Relaxed structures: ScAu2In

The outermost plane of Au on both faces of a (110) film of ScAu2In was replaced by Li, Pd or Ag. The film has 12 atoms in its cell. They relaxed, at the in-plane lattice that an earlier step gave it.

A (110) film of ScAu2In, about 7 Å thick, relaxed in PBEsol (GPAW):
12
Lattice="4.7278 0 0 0 6.6861 0 0 0 17.7283" pbc="T T F"
In 2.364 3.343 6.315
Au 0 1.657 6.515
Au 0 5.029 6.515
Sc 2.364 0 6.641
In 0 0 8.864
Au 2.364 1.771 8.864
Sc 0 3.343 8.864
Au 2.364 4.915 8.864
Sc 2.364 0 11.087
Au 0 1.657 11.213
Au 0 5.029 11.213
In 2.364 3.343 11.413

A (110) film of ScAu2In, about 7 Å thick, with Li for the outermost Au, relaxed in PBEsol (GPAW):
12
Lattice="4.7278 0 0 0 6.6861 0 0 0 18.1205" pbc="T T F"
Li 0 1.792 6.1
Li 0 4.894 6.1
In 2.364 3.343 6.571
Sc 2.364 0 7.12
In 0 0 9.06
Au 2.364 1.874 9.06
Sc 0 3.343 9.06
Au 2.364 4.812 9.06
Sc 2.364 0 11.001
In 2.364 3.343 11.549
Li 0 1.792 12.02
Li 0 4.894 12.02

A (110) film of ScAu2In, about 7 Å thick, with Pd for the outermost Au, relaxed in PBEsol (GPAW):
12
Lattice="4.7278 0 0 0 6.6861 0 0 0 18.1205" pbc="T T F"
In 2.364 3.343 6.631
Sc 2.364 0 6.79
Pd 0 1.72 6.933
Pd 0 4.966 6.933
In 0 0 9.06
Au 2.364 1.687 9.06
Sc 0 3.343 9.06
Au 2.364 4.999 9.06
Pd 0 1.72 11.187
Pd 0 4.966 11.187
Sc 2.364 0 11.331
In 2.364 3.343 11.489

A (110) film of ScAu2In, about 7 Å thick, with Ag for the outermost Au, relaxed in PBEsol (GPAW):
12
Lattice="4.7278 0 0 0 6.6861 0 0 0 18.1205" pbc="T T F"
Ag 0 1.664 6.644
In 2.364 3.343 6.554
Ag 0 5.022 6.644
Sc 2.364 0 6.915
In 0 0 9.06
Au 2.364 1.795 9.06
Sc 0 3.343 9.06
Au 2.364 4.891 9.06
Sc 2.364 0 11.206
Ag 0 1.664 11.477
Ag 0 5.022 11.477
In 2.364 3.343 11.566
